Relaxed structures: Ti2Sn

Shear strain was applied to Ti2Sn between [1-100] and [0001]. The strain is the decrease of the right angle between them, in hundredths of a radian. Only the atoms relaxed in the strained cells.

Ti2Sn (P63/mmc), +1.2% shear strain between [1-100] and [0001], relaxed in r2SCAN:
{"group": "C2/m", "cell": {"a": 8.192, "b": 4.73, "c": 5.621, "beta": 90.69}, "sites": [["Sn", "4i", 0.1667, 0.5, 0.75], ["Ti", "2a", 0, 0, 0], ["Ti", "2c", 0, 0, 0.5], ["Ti", "4i", 0.1667, 0.5, 0.25]]}

Ti2Sn (P63/mmc), +1.2% shear strain between [1-100] and [0001], relaxed in PBEsol:
{"group": "C2/m", "cell": {"a": 8.127, "b": 4.692, "c": 5.568, "beta": 90.69}, "sites": [["Sn", "4i", 0.1666, 0.5, 0.75], ["Ti", "2a", 0, 0, 0], ["Ti", "2c", 0, 0, 0.5], ["Ti", "4i", 0.1667, 0.5, 0.25]]}

Ti2Sn (P63/mmc), +1.2% shear strain between [1-100] and [0001], relaxed in HSE06:
{"group": "C2/m", "cell": {"a": 8.158, "b": 4.71, "c": 5.597, "beta": 90.69}, "sites": [["Sn", "4i", 0.1666, 0.5, 0.7499], ["Ti", "2a", 0, 0, 0], ["Ti", "2c", 0, 0, 0.5], ["Ti", "4i", 0.1667, 0.5, 0.2499]]}

Ti2Sn (P63/mmc), +2.4% shear strain between [1-100] and [0001], relaxed in r2SCAN:
{"group": "C2/m", "cell": {"a": 8.192, "b": 4.73, "c": 5.622, "beta": 91.38}, "sites": [["Sn", "4i", 0.1666, 0.5, 0.7502], ["Ti", "2a", 0, 0, 0], ["Ti", "2c", 0, 0, 0.5], ["Ti", "4i", 0.1667, 0.5, 0.2502]]}

Ti2Sn (P63/mmc), +2.4% shear strain between [1-100] and [0001], relaxed in PBEsol:
{"group": "C2/m", "cell": {"a": 8.128, "b": 4.692, "c": 5.569, "beta": 91.38}, "sites": [["Sn", "4i", 0.1666, 0.5, 0.75], ["Ti", "2a", 0, 0, 0], ["Ti", "2c", 0, 0, 0.5], ["Ti", "4i", 0.1667, 0.5, 0.2499]]}

Ti2Sn (P63/mmc), +2.4% shear strain between [1-100] and [0001], relaxed in HSE06:
{"group": "C2/m", "cell": {"a": 8.159, "b": 4.71, "c": 5.597, "beta": 91.38}, "sites": [["Sn", "4i", 0.1665, 0.5, 0.7492], ["Ti", "2a", 0, 0, 0], ["Ti", "2c", 0, 0, 0.5], ["Ti", "4i", 0.1668, 0.5, 0.2489]]}

Ti2Sn (P63/mmc), +3.6% shear strain between [1-100] and [0001], relaxed in r2SCAN:
{"group": "C2/m", "cell": {"a": 8.193, "b": 4.73, "c": 5.622, "beta": 92.06}, "sites": [["Sn", "4i", 0.1666, 0.5, 0.7505], ["Ti", "2a", 0, 0, 0], ["Ti", "2c", 0, 0, 0.5], ["Ti", "4i", 0.1667, 0.5, 0.2507]]}

Ti2Sn (P63/mmc), +3.6% shear strain between [1-100] and [0001], relaxed in PBEsol:
{"group": "C2/m", "cell": {"a": 8.129, "b": 4.692, "c": 5.569, "beta": 92.06}, "sites": [["Sn", "4i", 0.1665, 0.5, 0.7499], ["Ti", "2a", 0, 0, 0], ["Ti", "2c", 0, 0, 0.5], ["Ti", "4i", 0.1669, 0.5, 0.2499]]}

Ti2Sn (P63/mmc), +3.6% shear strain between [1-100] and [0001], relaxed in HSE06:
{"group": "C2/m", "cell": {"a": 8.16, "b": 4.71, "c": 5.597, "beta": 92.06}, "sites": [["Sn", "4i", 0.1663, 0.5, 0.7479], ["Ti", "2a", 0, 0, 0], ["Ti", "2c", 0, 0, 0.5], ["Ti", "4i", 0.1671, 0.5, 0.2472]]}
